Relaxed structures: TaSi2

In TaSi2, one Si atom in 18 was replaced by Ti, V or W. All runs used one cell of 27 atoms, in which the atoms and the lattice relaxed.

Ti substituting for Si in TaSi2 (P3212), 1 in 18, relaxed in r2SCAN:
27
Lattice="-2.3853 -4.1436 6.6311 4.7869 0 6.6371 -2.3853 4.1436 6.6311" pbc="T T T"
Si -1.175 -0.728 4.433
Si 1.122 0.638 4.442
Ta -1.205 2.047 4.437
Ti -2.385 -2.687 6.631
Ta -2.385 0.084 6.631
Si 0.018 1.316 6.642
Si -2.385 2.853 6.631
Si -0.023 -1.337 6.654
Ta 2.368 -0.023 6.654
Si 1.147 -0.642 8.838
Si -1.114 0.658 8.849
Si -1.256 3.513 8.822
Ta -1.143 -2.068 8.928
Si 3.652 0.64 8.861
Ta 1.2 2.077 8.856
Ta 1.159 -2.068 10.971
Si -3.636 0.64 11.038
Ta -1.184 2.077 11.043
Si -1.131 -0.642 11.061
Si 1.131 0.658 11.051
Si 1.273 3.513 11.077
Si 0.039 -1.337 13.245
Ta -2.352 -0.023 13.246
Si -0.002 1.316 13.257
Si 1.191 -0.728 15.466
Si -1.106 0.638 15.458
Ta 1.222 2.047 15.462

Ti substituting for Si in TaSi2 (P3212), 1 in 18, relaxed in PBEsol:
27
Lattice="-2.3736 -4.1271 6.6234 4.7709 0 6.6321 -2.3736 4.1271 6.6234" pbc="T T T"
Si -1.175 -0.726 4.426
Si 1.125 0.641 4.439
Ta -1.2 2.038 4.433
Ti -2.374 -2.669 6.623
Si -0.019 -1.338 6.646
Ta 2.365 -0.019 6.647
Ta -2.374 0.081 6.623
Si 0.019 1.319 6.637
Si -2.374 2.845 6.623
Si 1.155 -0.648 8.829
Si 3.64 0.642 8.85
Si -1.113 0.658 8.839
Ta 1.2 2.067 8.847
Si -1.239 3.492 8.816
Ta -1.136 -2.063 8.914
Ta 1.16 -2.063 10.965
Si -3.616 0.642 11.029
Si 1.137 0.658 11.04
Ta -1.176 2.067 11.032
Si -1.131 -0.648 11.05
Si 1.263 3.492 11.063
Si 0.043 -1.338 13.233
Ta -2.341 -0.019 13.232
Si 0.005 1.319 13.242
Si -1.101 0.641 15.439
Ta 1.224 2.038 15.446
Si 1.198 -0.726 15.453

Ti substituting for Si in TaSi2 (P3212), 1 in 18, relaxed in r2SCAN+SOC:
27
Lattice="-2.384 -4.1426 6.6301 4.7848 0 6.6363 -2.384 4.1426 6.6301" pbc="T T T"
Si -1.175 -0.729 4.433
Si 1.122 0.638 4.441
Ta -1.205 2.046 4.436
Ti -2.384 -2.685 6.63
Ta -2.384 0.084 6.63
Si 0.018 1.316 6.641
Si -2.384 2.854 6.63
Si -0.023 -1.337 6.655
Ta 2.366 -0.024 6.652
Si 1.146 -0.642 8.837
Si -1.114 0.658 8.848
Si -1.256 3.513 8.82
Ta -1.143 -2.067 8.928
Si 3.65 0.64 8.86
Ta 1.199 2.076 8.855
Ta 1.16 -2.067 10.969
Si -3.633 0.64 11.037
Si 1.131 0.658 11.049
Ta -1.182 2.076 11.041
Si -1.13 -0.642 11.06
Si 1.273 3.513 11.076
Si 0.039 -1.337 13.242
Ta -2.349 -0.024 13.244
Si -0.001 1.316 13.255
Si 1.192 -0.729 15.464
Si -1.105 0.638 15.456
Ta 1.222 2.046 15.46

Ti substituting for Si in TaSi2 (P3212), 1 in 18, relaxed in HSE06:
27
Lattice="-2.3851 -4.1432 6.6197 4.7866 0 6.6257 -2.3851 4.1432 6.6197" pbc="T T T"
Si -1.173 -0.725 4.423
Si 1.125 0.638 4.434
Ta -1.206 2.046 4.429
Ti -2.385 -2.68 6.62
Si -0.024 -1.338 6.642
Ta 2.369 -0.024 6.644
Ta -2.385 0.087 6.62
Si 0.019 1.316 6.631
Si -2.385 2.854 6.62
Si 1.146 -0.644 8.824
Si 3.656 0.64 8.842
Si -1.115 0.659 8.834
Ta 1.201 2.076 8.84
Si -1.252 3.509 8.808
Ta -1.144 -2.07 8.91
Ta 1.161 -2.07 10.955
Si -1.13 -0.644 11.042
Si -3.639 0.64 11.024
Si 1.131 0.659 11.031
Ta -1.184 2.076 11.025
Si 1.268 3.509 11.057
Si 0.04 -1.338 13.223
Ta -2.353 -0.024 13.221
Si -0.002 1.316 13.234
Si 1.189 -0.725 15.442
Si -1.108 0.638 15.431
Ta 1.222 2.046 15.436

V substituting for Si in TaSi2 (P3212), 1 in 18, relaxed in r2SCAN:
27
Lattice="-2.3817 -4.1255 6.6235 4.778 0 6.6289 -2.3817 4.1255 6.6235" pbc="T T T"
Si -1.163 -0.721 4.417
Si 1.131 0.64 4.439
Ta -1.199 2.039 4.439
V -2.382 -2.617 6.624
Si -0.036 -1.347 6.625
Ta -2.382 0.042 6.624
Ta 2.391 -0.001 6.645
Si 0.01 1.305 6.634
Si -2.382 2.893 6.624
Si 1.143 -0.656 8.816
Si -1.12 0.65 8.837
Si 3.666 0.656 8.823
Ta 1.193 2.058 8.836
Si -1.257 3.478 8.819
Ta -1.156 -2.07 8.89
Ta 1.171 -2.07 10.986
Si 1.134 0.65 11.039
Ta -1.178 2.058 11.04
Si -1.129 -0.656 11.06
Si -3.652 0.656 11.053
Si 1.272 3.478 11.057
Ta -2.376 -0.001 13.231
Si 0.005 1.305 13.242
Si 0.051 -1.347 13.251
Si -1.116 0.64 15.437
Ta 1.214 2.039 15.437
Si 1.177 -0.721 15.459

V substituting for Si in TaSi2 (P3212), 1 in 18, relaxed in PBEsol:
27
Lattice="-2.3693 -4.1114 6.6159 4.7616 0 6.6243 -2.3693 4.1114 6.6159" pbc="T T T"
Si -1.16 -0.716 4.409
Si 1.133 0.642 4.436
Ta -1.193 2.032 4.432
V -2.369 -2.614 6.616
Si -0.033 -1.348 6.617
Ta -2.369 0.04 6.616
Ta 2.388 0.002 6.638
Si 0.01 1.31 6.628
Si -2.369 2.878 6.616
Si 1.15 -0.66 8.807
Si -1.119 0.651 8.827
Si 3.654 0.657 8.812
Ta 1.192 2.049 8.828
Si -1.239 3.459 8.813
Ta -1.15 -2.063 8.876
Ta 1.173 -2.063 10.98
Si -1.127 -0.66 11.049
Si -3.631 0.657 11.044
Si 1.142 0.651 11.029
Ta -1.169 2.049 11.028
Si 1.262 3.459 11.043
Si 0.056 -1.348 13.239
Ta -2.365 0.002 13.218
Si 0.012 1.31 13.228
Si 1.183 -0.716 15.447
Si -1.111 0.642 15.42
Ta 1.216 2.032 15.424

V substituting for Si in TaSi2 (P3212), 1 in 18, relaxed in r2SCAN+SOC:
27
Lattice="-2.3793 -4.1242 6.6225 4.7768 0 6.6292 -2.3793 4.1242 6.6225" pbc="T T T"
Si -1.161 -0.722 4.417
Si 1.131 0.64 4.439
Ta -1.198 2.038 4.438
V -2.379 -2.617 6.623
Si -0.035 -1.347 6.625
Ta -2.379 0.042 6.623
Ta 2.39 -0.002 6.645
Si 0.011 1.305 6.633
Si -2.379 2.893 6.623
Si 1.144 -0.656 8.815
Si -1.118 0.651 8.836
Si 3.666 0.655 8.821
Ta 1.193 2.057 8.836
Si -1.256 3.477 8.817
Ta -1.155 -2.069 8.889
Ta 1.173 -2.069 10.985
Si 1.137 0.651 11.038
Ta -1.175 2.057 11.038
Si -1.125 -0.656 11.059
Si -3.648 0.655 11.053
Si 1.274 3.477 11.057
Si 0.054 -1.347 13.249
Ta -2.372 -0.002 13.229
Si 0.007 1.305 13.241
Si -1.113 0.64 15.435
Ta 1.216 2.038 15.436
Si 1.179 -0.722 15.457

V substituting for Si in TaSi2 (P3212), 1 in 18, relaxed in HSE06:
27
Lattice="-2.3828 -4.1241 6.6124 4.7795 0 6.6176 -2.3828 4.1241 6.6124" pbc="T T T"
Si -1.162 -0.72 4.406
Si 1.132 0.64 4.431
Ta -1.201 2.038 4.433
V -2.383 -2.592 6.612
Si -0.038 -1.35 6.611
Ta -2.383 0.038 6.612
Ta 2.39 0.001 6.636
Si 0.007 1.305 6.622
Si -2.383 2.905 6.612
Si 1.143 -0.66 8.801
Si -1.119 0.65 8.823
Si 3.665 0.657 8.804
Ta 1.193 2.054 8.818
Si -1.254 3.47 8.806
Ta -1.156 -2.075 8.872
Ta 1.17 -2.075 10.971
Si -1.129 -0.66 11.041
Si -3.651 0.657 11.038
Si 1.133 0.65 11.02
Ta -1.179 2.054 11.025
Si 1.268 3.47 11.037
Si 0.052 -1.35 13.232
Ta -2.376 0.001 13.206
Si 0.007 1.305 13.22
Si 1.176 -0.72 15.436
Si -1.118 0.64 15.411
Ta 1.215 2.038 15.41

W substituting for Si in TaSi2 (P3212), 1 in 18, relaxed in r2SCAN:
27
Lattice="-2.3807 -4.1369 6.6481 4.7908 0 6.659 -2.3807 4.1369 6.6481" pbc="T T T"
Si -1.155 -0.725 4.43
Si 1.139 0.636 4.461
Ta -1.191 2.047 4.461
W -2.381 -2.623 6.648
Ta -2.381 0.05 6.648
Si -2.381 2.888 6.648
Si -0.014 -1.339 6.658
Ta 2.406 0 6.676
Si 0.014 1.309 6.661
Si 1.153 -0.65 8.844
Ta -1.14 -2.073 8.949
Si 3.664 0.649 8.886
Si -1.115 0.659 8.874
Ta 1.201 2.062 8.864
Si -1.252 3.474 8.863
Ta 1.169 -2.073 11.006
Si -1.123 -0.65 11.111
Si -3.635 0.649 11.069
Si 1.145 0.659 11.081
Ta -1.172 2.062 11.091
Si 1.281 3.474 11.092
Si 0.044 -1.339 13.297
Ta -2.376 0 13.28
Si 0.015 1.309 13.295
Si 1.184 -0.725 15.526
Si -1.109 0.636 15.494
Ta 1.22 2.047 15.495

W substituting for Si in TaSi2 (P3212), 1 in 18, relaxed in PBEsol:
27
Lattice="-2.3675 -4.123 6.6417 4.7744 0 6.6562 -2.3675 4.123 6.6417" pbc="T T T"
Si -1.153 -0.72 4.424
Si 1.141 0.639 4.46
Ta -1.184 2.041 4.454
W -2.367 -2.624 6.642
Ta -2.367 0.047 6.642
Si -2.367 2.87 6.642
Si -0.01 -1.339 6.653
Ta 2.402 0.003 6.67
Si 0.015 1.315 6.656
Si 1.159 -0.653 8.839
Ta -1.135 -2.066 8.938
Si 3.65 0.648 8.88
Si -1.115 0.659 8.866
Ta 1.201 2.054 8.859
Si -1.234 3.457 8.859
Ta 1.174 -2.066 11.001
Si -1.12 -0.653 11.101
Si -3.61 0.648 11.059
Si 1.154 0.659 11.073
Ta -1.161 2.054 11.081
Si 1.273 3.457 11.081
Si 0.049 -1.339 13.287
Ta -2.363 0.003 13.27
Si 0.024 1.315 13.283
Si 1.192 -0.72 15.515
Si -1.102 0.639 15.48
Ta 1.223 2.041 15.485

W substituting for Si in TaSi2 (P3212), 1 in 18, relaxed in r2SCAN+SOC:
27
Lattice="-2.3791 -4.1358 6.6478 4.7884 0 6.6589 -2.3791 4.1358 6.6478" pbc="T T T"
Si -1.154 -0.724 4.43
Si 1.138 0.635 4.461
Ta -1.19 2.047 4.459
W -2.379 -2.628 6.648
Ta -2.379 0.05 6.648
Si -2.379 2.887 6.648
Si -0.017 -1.34 6.658
Ta 2.404 -0.001 6.675
Si 0.014 1.31 6.66
Si 1.152 -0.648 8.845
Si 3.663 0.648 8.886
Si -1.115 0.659 8.874
Ta 1.2 2.062 8.865
Si -1.251 3.474 8.862
Ta -1.14 -2.071 8.95
Ta 1.17 -2.071 11.004
Si -1.121 -0.648 11.109
Si -3.633 0.648 11.069
Si 1.146 0.659 11.081
Ta -1.17 2.062 11.09
Si 1.281 3.474 11.093
Si 0.047 -1.34 13.296
Ta -2.373 -0.001 13.279
Si 0.016 1.31 13.295
Si 1.184 -0.724 15.524
Si -1.108 0.635 15.493
Ta 1.22 2.047 15.495

W substituting for Si in TaSi2 (P3212), 1 in 18, relaxed in HSE06:
27
Lattice="-2.3823 -4.1368 6.6363 4.7923 0 6.6465 -2.3823 4.1368 6.6363" pbc="T T T"
Si -1.152 -0.724 4.418
Si 1.141 0.636 4.453
Ta -1.191 2.047 4.455
W -2.382 -2.604 6.636
Si -0.016 -1.341 6.643
Ta -2.382 0.05 6.636
Si 0.012 1.309 6.649
Si -2.382 2.897 6.636
Ta 2.408 0.001 6.665
Si 1.153 -0.653 8.827
Ta 1.201 2.059 8.845
Si -1.249 3.467 8.849
Ta -1.137 -2.077 8.932
Si -1.116 0.658 8.859
Si 3.666 0.651 8.865
Ta 1.165 -2.077 10.987
Si -1.125 -0.653 11.092
Si -3.639 0.651 11.054
Si 1.143 0.658 11.06
Ta -1.173 2.059 11.074
Si 1.276 3.467 11.07
Si 0.043 -1.341 13.276
Ta -2.38 0.001 13.254
Si 0.015 1.309 13.27
Si 1.18 -0.724 15.501
Si -1.114 0.636 15.466
Ta 1.219 2.047 15.465
